Relaxed structures from a DFT study of interstitial C in MoSe2 (P63/mmc)

They can include metastable forms and reference structures, such as a clean host or a free molecule. Learned potentials proposed many of the starting structures, and made any amorphous part.

A periodic cell (CMo18Se36, net moment 2 μB), relaxed in DD-RSH-CAM:
55
Lattice="9.916 0 0 4.958 8.5875 0 0 0 13.0926" pbc="T T T"
Se 1.656 0.945 1.573
Se 4.957 0.942 1.568
Se 8.26 0.944 1.574
Se 3.313 3.814 1.568
Se 6.604 3.813 1.568
Se 9.915 3.812 1.573
Se 4.958 6.665 1.569
Se 8.265 6.673 1.566
Se 11.565 6.673 1.567
Mo 3.31 1.904 3.201
Mo 6.596 1.903 3.201
Mo 9.911 1.896 3.209
Mo 4.955 4.76 3.215
Mo 8.25 4.766 3.201
Mo 11.574 4.764 3.201
Mo 6.608 7.61 3.201
Mo 9.91 7.62 3.213
Mo 13.217 7.609 3.202
Se 1.68 0.931 4.814
Se 4.958 0.95 4.846
Se 8.237 0.93 4.816
Se 9.916 3.842 4.816
Se 8.259 6.669 4.849
Se 11.571 6.668 4.848
Se 3.307 3.811 4.851
Se 6.61 3.809 4.851
Se 4.959 6.67 4.851
Se 9.929 1.912 7.141
Se 4.957 4.777 8.236
Se 9.916 7.641 8.235
Se 3.263 1.909 8.262
Se 6.65 1.911 8.264
Se 8.29 4.744 8.262
Se 11.542 4.745 8.261
Se 6.595 7.678 8.262
Se 13.238 7.676 8.264
C 9.909 1.905 8.936
Mo 1.613 0.992 9.948
Mo 4.961 0.956 9.883
Mo 8.307 0.988 9.948
Mo 3.312 3.83 9.88
Mo 6.611 3.832 9.881
Mo 9.922 3.772 9.947
Mo 4.964 6.683 9.881
Mo 8.274 6.693 9.882
Mo 11.565 6.694 9.883
Se 3.317 1.922 11.529
Se 6.596 1.922 11.528
Se 4.958 4.777 11.52
Se 8.255 4.784 11.528
Se 11.579 4.783 11.527
Se 6.613 7.625 11.528
Se 9.917 7.641 11.515
Se 13.22 7.623 11.527
Se 9.913 1.913 11.665
